Crystal record: Sc2SeS (R-3m)

The starting structure is a calculated one from the Alexandria database (agm005671950).

How was it computed?
Our DFT code relaxed the cell in r2SCAN, with our DFT code's soft PAW datasets, plane waves to 500 eV, Gaussian smearing of 0.1 eV. A copy was also relaxed with PBEsol (our DFT code).

Computing times, on virtual CPUs of a shared AMD EPYC server
Method | k-points | One run
r2SCAN (our DFT code) | 12×12×12 | 47 s on 1 CPU
PBEsol (our DFT code) | 12×12×12 | 24 s on 1 CPU
SCAN (VASP) | 12×12×12 | not given
SCAN+rVV10 (VASP) | 12×12×12 | not given
HSE06 (our DFT code) | 10×10×10 | 27 s on 8 CPUs
HSE12 (our DFT code) | 10×10×10 | 86 s on 8 CPUs
One run is the wall time to compute the 4-atom cell from scratch, at fixed geometry with those k-points, plus any analysis of its bands, orbitals and charges, which differs between methods.

The formation energy's elemental references include the S8 molecule. The plasma energy is the unscreened one, from the bands' slopes on the Fermi surface, which was sampled on a fine grid of its own, and not on the k-mesh. It is not the plasmon's energy, which is shifted by transitions between bands. Among metals that have been measured, Drude fits to optical data mostly come within 10% of such values for simple and noble metals. They are up to about 40% lower for transition metals and their compounds, and lower still for strongly correlated ones. The mean over directions is a root mean square, and can be far from the value in any one direction: here the values in the basal plane and along c differ by a factor of up to 1.7. The resistivity is only the part that phonons cause in a perfect, ordered crystal, by the Boltzmann equation with harmonic phonons and no thermal expansion. In tests, half of 74 compounds measured 1.1 to 2 times r2SCAN's value, or 1.2 to 2.1 times PBEsol's, in part from their defects. A quarter measured more, carbides often several times as much, and a few about a third less than was computed. The mean over directions is the inverse of the mean conductivity, and is near a polycrystal's value.

Where are the atoms?
data_Sc2SeS
_symmetry_space_group_name_H-M 'R-3m'
_symmetry_Int_Tables_number 166
_cell_length_a 3.763
_cell_length_b 3.763
_cell_length_c 18.609
_cell_angle_alpha 90
_cell_angle_beta 90
_cell_angle_gamma 120
loop_
_atom_site_label
_atom_site_fract_x
_atom_site_fract_y
_atom_site_fract_z
S1 0 0 0.5
Sc1 0 0 0.2398
Se1 0 0 0

What does the calculation predict?
Property | Method and value
Formation energy (eV/atom) | r2SCAN gives −2.006, PBEsol gives −1.872
Volume per atom (Å³) | r2SCAN gives 19.02, PBEsol gives 18.35
Resistivity from phonons at 300 K (mean over directions), in μΩ cm | r2SCAN gives 47.8, PBEsol gives 35.6
Drude plasma energy (mean over directions), in eV | r2SCAN gives 3.82, PBEsol gives 4.04

It has no band gap in r2SCAN, and the states at the Fermi level are mainly Sc d. It has none in HSE06 or HSE12 either.

What is known of its stability?
At 0 K, r2SCAN finds no imaginary vibration in a supercell of 256 atoms.